Relaxed structures: SnSeTe

In a sheet of SnSeTe, one Sn atom in 8 was replaced by Fe or In. All runs used one cell of 24 atoms, in which the atoms and the in-plane lattice relaxed.

A sheet of SnSeTe, relaxed in LDA (CP2K):
24
Lattice="7.8011 0 0 -3.9005 6.7559 0 0 0 21.3597" pbc="T T F"
Se 1.95 1.126 5.75
Se 5.851 1.126 5.75
Se 0 4.504 5.75
Se 3.901 4.504 5.75
Sn 0 0 7.29
Sn 3.901 0 7.29
Sn -1.95 3.378 7.29
Sn 1.95 3.378 7.29
Te 0 2.252 9.12
Te 3.901 2.252 9.12
Te -1.95 5.63 9.12
Te 1.95 5.63 9.12
Te 1.95 1.126 12.239
Te 5.851 1.126 12.239
Te 0 4.504 12.239
Te 3.901 4.504 12.239
Sn 0 0 14.07
Sn 3.901 0 14.07
Sn -1.95 3.378 14.07
Sn 1.95 3.378 14.07
Se 0 2.252 15.609
Se 3.901 2.252 15.609
Se -1.95 5.63 15.609
Se 1.95 5.63 15.609

Fe substituting for Sn in a sheet of SnSeTe, 1 in 8, relaxed in r2SCAN+rVV10 (VASP):
24
Lattice="7.8764 0 0 -3.9382 6.8212 0 0 0 21.3597" pbc="T T F"
Se 0 4.547 5.416
Se 1.764 1.018 5.849
Se 6.113 1.018 5.849
Se 3.938 4.785 5.849
Sn -1.867 3.47 7.02
Sn 1.867 3.47 7.02
Sn 0 6.703 7.02
Fe 0 0 7.25
Te 0 2.049 8.797
Te -2.163 5.797 8.797
Te 2.163 5.797 8.797
Te 3.938 2.274 10.695
Te 1.781 1.028 12.147
Te 6.096 1.028 12.147
Te 3.938 4.765 12.147
Te 0 4.547 12.173
Sn -1.948 3.422 14.045
Sn 1.948 3.422 14.045
Sn 0 6.797 14.045
Sn 0 0 14.518
Se 3.938 2.274 15.572
Se 0 2.36 15.707
Se -1.895 5.641 15.707
Se 1.895 5.641 15.707

Fe substituting for Sn in a sheet of SnSeTe, 1 in 8, relaxed in rev-vdW-DF2 (VASP):
24
Lattice="7.9186 0 0 -3.9593 6.8577 0 0 0 21.3597" pbc="T T F"
Se 0 4.572 5.495
Se 1.726 0.996 5.943
Se 6.193 0.996 5.943
Se 3.959 4.865 5.943
Sn -1.886 3.483 7.115
Sn 1.886 3.483 7.115
Sn 0 6.75 7.115
Fe 0 0 7.375
Te 0 2.054 8.917
Te -2.18 5.831 8.917
Te 2.18 5.831 8.917
Te 3.959 2.286 10.576
Te 1.76 1.016 12.027
Te 6.159 1.016 12.027
Te 0 4.572 12.03
Te 3.959 4.826 12.027
Sn -1.958 3.441 13.956
Sn 1.958 3.441 13.956
Sn 0 6.833 13.956
Sn 0 0 14.483
Se 3.959 2.286 15.513
Se 0 2.401 15.657
Se -1.88 5.657 15.657
Se 1.88 5.657 15.657

Fe substituting for Sn in a sheet of SnSeTe, 1 in 8, relaxed in LDA (CP2K):
24
Lattice="7.7952 0 0 -3.8976 6.7508 0 0 0 21.3597" pbc="T T F"
Se 0 4.501 5.643
Se 1.687 0.974 6.08
Se 6.108 0.974 6.08
Se 3.898 4.803 6.08
Sn -1.865 3.424 7.219
Sn 1.865 3.424 7.219
Sn 0 6.654 7.219
Fe 0 0 7.479
Te 0 2.045 8.991
Te -2.127 5.728 8.991
Te 2.127 5.728 8.991
Te 3.898 2.25 10.426
Te 1.744 1.007 12.01
Te 6.051 1.007 12.01
Te 0 4.501 11.998
Te 3.898 4.737 12.01
Sn -1.933 3.385 13.849
Sn 1.933 3.385 13.849
Sn 0 6.733 13.849
Sn 0 0 14.391
Se 3.898 2.25 15.374
Se 0 2.376 15.521
Se -1.84 5.563 15.521
Se 1.84 5.563 15.521

In substituting for Sn in a sheet of SnSeTe, 1 in 8, relaxed in r2SCAN+rVV10 (VASP):
24
Lattice="7.8814 0 0 -3.9407 6.8255 0 0 0 21.3597" pbc="T T F"
Se 2.022 1.168 5.614
Se 5.859 1.168 5.614
Se 3.941 4.49 5.614
Se 0 4.55 5.631
In 0 0 7.024
Sn 3.941 0.011 7.164
Sn 1.98 3.407 7.164
Sn 5.901 3.407 7.164
Te 0 2.261 9.003
Te 3.941 2.275 9.032
Te -1.983 5.695 9.003
Te 1.983 5.695 9.003
Te 1.968 1.136 12.38
Te 5.914 1.136 12.38
Te 0 4.55 12.379
Te 3.941 4.554 12.38
Sn 0 0 14.197
Sn -1.968 3.414 14.194
Sn 1.968 3.414 14.194
Sn 0 6.823 14.194
Se 0 2.271 15.747
Se 3.941 2.275 15.743
Se -1.974 5.69 15.747
Se 1.974 5.69 15.747

In substituting for Sn in a sheet of SnSeTe, 1 in 8, relaxed in rev-vdW-DF2 (VASP):
24
Lattice="7.8813 0 0 -3.9407 6.8254 0 0 0 21.3597" pbc="T T F"
Se 2.022 1.167 5.639
Se 5.859 1.167 5.639
Se 3.941 4.491 5.639
Se 0 4.55 5.664
In 0 0 7.052
Sn 3.941 0.01 7.228
Sn 1.979 3.408 7.228
Sn 5.903 3.408 7.228
Te 0 2.231 9.117
Te 3.941 2.275 9.149
Te -2.009 5.71 9.117
Te 2.009 5.71 9.117
Te 0 4.55 12.247
Te 1.971 1.138 12.253
Te 5.911 1.138 12.253
Te 3.941 4.55 12.253
Sn -1.966 3.415 14.146
Sn 1.966 3.415 14.146
Sn 0 6.82 14.146
Sn 0 0 14.154
Se 0 2.277 15.729
Se 3.941 2.275 15.719
Se -1.969 5.687 15.729
Se 1.969 5.687 15.729

In substituting for Sn in a sheet of SnSeTe, 1 in 8, relaxed in LDA (CP2K):
24
Lattice="7.7622 0 0 -3.8811 6.7222 0 0 0 21.3597" pbc="T T F"
Se 1.992 1.15 5.715
Se 5.77 1.15 5.715
Se 3.881 4.422 5.715
Se 0 4.481 5.737
In 0 0 7.113
Sn 3.881 0.011 7.267
Sn 1.95 3.356 7.267
Sn 5.812 3.356 7.267
Te 0 2.211 9.118
Te 3.881 2.241 9.143
Te -1.966 5.617 9.118
Te 1.966 5.617 9.118
Te 1.94 1.12 12.258
Te 5.822 1.12 12.258
Te 0 4.481 12.251
Te 3.881 4.482 12.258
Sn 0 0 14.109
Sn -1.936 3.364 14.101
Sn 1.936 3.364 14.101
Sn 0 6.717 14.101
Se 0 2.242 15.65
Se 3.881 2.241 15.64
Se -1.94 5.601 15.65
Se 1.94 5.601 15.65
